Relaxed structures: PrTiO3

Biaxial strain was applied to PrTiO3 in the (0001) plane. Positive strain is tensile. Indices refer to the conventional cell of the ordered crystal (R-3c). The atoms and the rest of the lattice relaxed, so that the only stress is the imposed one.

PrTiO3 (R-3c), spin-polarized, relaxed in PBE (VASP):
{"group": "R-3c", "cell": {"a": 5.583, "c": 13.564}, "sites": [["O", "18e", 0, 0.4438, 0.75], ["Pr", "6a", 0, 0, 0.25], ["Ti", "6b", 0, 0, 0]]}

PrTiO3 (R-3c), -2% biaxial strain in the (0001) plane, spin-polarized, relaxed in PBE (VASP):
{"group": "R-3c", "cell": {"a": 5.471, "c": 13.825}, "sites": [["O", "18e", 0, 0.4493, 0.75], ["Pr", "6a", 0, 0, 0.25], ["Ti", "6b", 0, 0, 0]]}

PrTiO3 (R-3c), -1% biaxial strain in the (0001) plane, spin-polarized, relaxed in PBE (VASP):
{"group": "R-3c", "cell": {"a": 5.527, "c": 13.692}, "sites": [["O", "18e", 0, 0.4464, 0.75], ["Pr", "6a", 0, 0, 0.25], ["Ti", "6b", 0, 0, 0]]}

PrTiO3 (R-3c), +1% biaxial strain in the (0001) plane, spin-polarized, relaxed in PBE (VASP):
{"group": "R-3c", "cell": {"a": 5.639, "c": 13.442}, "sites": [["O", "18e", 0, 0.4415, 0.75], ["Pr", "6a", 0, 0, 0.25], ["Ti", "6b", 0, 0, 0]]}

PrTiO3 (R-3c), +2% biaxial strain in the (0001) plane, other dimensions held, spin-polarized, relaxed in PBE (VASP):
{"group": "R-3c", "cell": {"a": 5.695, "c": 13.564}, "sites": [["O", "18e", 0, 0.4407, 0.75], ["Pr", "6a", 0, 0, 0.25], ["Ti", "6b", 0, 0, 0]]}
